Computed properties of Cs4AlVP4 (I222)

This crystal was built from Cs4GaVP4 (I222; itself made from Cs2SiAs2 by substitution) by replacing Ga by Al.

How was it computed?
The geometry is from LDA (VASP, 500 eV cutoff) under symmetry constraints. Values from the machine-learned potential SevenNet-0 follow a separate relaxation.

Computing times, on virtual CPUs of a shared server
Method | k-points | One run
LDA (VASP) | 7×7×7 | 3 min on 6 CPUs
SevenNet-0 | n/a | under 1 s on 1 CPU
One run is the wall time to compute the 10-atom cell from scratch, at fixed geometry with those k-points, plus any analysis of its bands, orbitals and charges, which differs between methods.

The formation energy's elemental references include orthorhombic P.

Where are the atoms?
{"space_group": "I222 (No. 23)", "abc_angstrom": [5.97, 7.48, 13.839], "angles": [90, 90, 90], "sites": [["P", "8k", 0.2646, 0.1687, 0.4094], ["V", "2d", 0, 0.5, 0], ["Al", "2c", 0, 0, 0.5], ["Cs", "8k", 0.2574, 0.1526, 0.153]]}

What does the calculation predict?
Property | Method and value
Band gap (eV) | LDA gives 0.04
Formation energy (eV/atom) | LDA gives −0.562, SevenNet-0 gives −0.514
Volume per atom (Å³) | LDA gives 30.90, SevenNet-0 gives 34.80
Bulk modulus (GPa) | SevenNet-0 gives 20

What is known of its stability?
At 0 K, SevenNet-0 finds no imaginary vibration in a supercell of 80 atoms.